Relaxed structures: Hf2ZrNbN4

One point defect at a time was put into Hf2ZrNbN4: N vacancy (next to 4 Hf and 2 Zr); N vacancy (next to 2 Hf, 2 Nb and 2 Zr); Nb vacancy. The perfect cell has 32 atoms. Its lattice was held, and the atoms relaxed.

A neutral N vacancy (next to 4 Hf and 2 Zr) in Hf2ZrNbN4 (P4/mmm), 32-atom cell, relaxed in r2SCAN (VASP):
{"group": "I4/mmm", "cell": {"a": 9.011, "c": 9.018}, "sites": [["Hf", "8i", 0, 0.2518, 0], ["Hf", "8j", 0, 0.249, 0.5], ["N", "2b", 0, 0, 0.5], ["N", "4c", 0, 0.5, 0], ["N", "8h", 0.2472, 0.2472, 0.5], ["N", "16n", 0, 0.2518, 0.252], ["Nb", "8f", 0.25, 0.25, 0.25], ["Zr", "4d", 0, 0.5, 0.25], ["Zr", "4e", 0, 0, 0.2444]]}

A neutral N vacancy (next to 4 Hf and 2 Zr) in Hf2ZrNbN4 (P4/mmm), 32-atom cell, relaxed in PBEsol (VASP):
{"group": "I4/mmm", "cell": {"a": 8.955, "c": 8.962}, "sites": [["Hf", "8i", 0, 0.2539, 0], ["Hf", "8j", 0, 0.2492, 0.5], ["N", "2b", 0, 0, 0.5], ["N", "4c", 0, 0.5, 0], ["N", "8h", 0.2485, 0.2485, 0.5], ["N", "16n", 0, 0.2509, 0.2509], ["Nb", "8f", 0.25, 0.25, 0.25], ["Zr", "4d", 0, 0.5, 0.25], ["Zr", "4e", 0, 0, 0.2485]]}

A neutral N vacancy (next to 2 Hf, 2 Nb and 2 Zr) in Hf2ZrNbN4 (P4/mmm), 32-atom cell, relaxed in r2SCAN (VASP):
{"group": "Immm", "cell": {"a": 9.011, "b": 9.011, "c": 9.018}, "sites": [["Hf", "4i", 0, 0, 0.2504], ["Hf", "4j", 0, 0.5, 0.249], ["Hf", "8k", 0.25, 0.25, 0.25], ["N", "2b", 0, 0.5, 0.5], ["N", "2c", 0, 0, 0.5], ["N", "2d", 0, 0.5, 0], ["N", "8l", 0, 0.2522, 0.2511], ["N", "8m", 0.248, 0.5, 0.2482], ["N", "8n", 0.249, 0.2484, 0.5], ["Nb", "4g", 0, 0.2387, 0], ["Nb", "4h", 0, 0.2509, 0.5], ["Zr", "4e", 0.2454, 0, 0], ["Zr", "4f", 0.2481, 0.5, 0]]}

A neutral N vacancy (next to 2 Hf, 2 Nb and 2 Zr) in Hf2ZrNbN4 (P4/mmm), 32-atom cell, relaxed in PBEsol (VASP):
{"group": "Immm", "cell": {"a": 8.955, "b": 8.955, "c": 8.962}, "sites": [["Hf", "4i", 0, 0, 0.2528], ["Hf", "4j", 0, 0.5, 0.2486], ["Hf", "8k", 0.25, 0.25, 0.25], ["N", "2b", 0, 0.5, 0.5], ["N", "2c", 0, 0, 0.5], ["N", "2d", 0, 0.5, 0], ["N", "8l", 0, 0.2511, 0.2508], ["N", "8m", 0.249, 0.5, 0.249], ["N", "8n", 0.2495, 0.2493, 0.5], ["Nb", "4g", 0, 0.2455, 0], ["Nb", "4h", 0, 0.2506, 0.5], ["Zr", "4e", 0.2485, 0, 0], ["Zr", "4f", 0.248, 0.5, 0]]}

A neutral Nb vacancy in Hf2ZrNbN4 (P4/mmm), 32-atom cell, relaxed in r2SCAN (VASP):
{"group": "I4/mmm", "cell": {"a": 9.011, "c": 9.018}, "sites": [["Hf", "16n", 0, 0.2469, 0.2532], ["N", "4d", 0, 0.5, 0.25], ["N", "4e", 0, 0, 0.2459], ["N", "8f", 0.25, 0.25, 0.25], ["N", "8i", 0, 0.25, 0], ["N", "8j", 0, 0.2555, 0.5], ["Nb", "2a", 0, 0, 0], ["Nb", "4c", 0, 0.5, 0], ["Zr", "8h", 0.2475, 0.2475, 0.5]]}

A neutral Nb vacancy in Hf2ZrNbN4 (P4/mmm), 32-atom cell, relaxed in PBEsol (VASP):
{"group": "I4/mmm", "cell": {"a": 8.955, "c": 8.962}, "sites": [["Hf", "16n", 0, 0.2471, 0.253], ["N", "4d", 0, 0.5, 0.25], ["N", "4e", 0, 0, 0.246], ["N", "8f", 0.25, 0.25, 0.25], ["N", "8i", 0, 0.25, 0], ["N", "8j", 0, 0.2551, 0.5], ["Nb", "2a", 0, 0, 0], ["Nb", "4c", 0, 0.5, 0], ["Zr", "8h", 0.2476, 0.2476, 0.5]]}
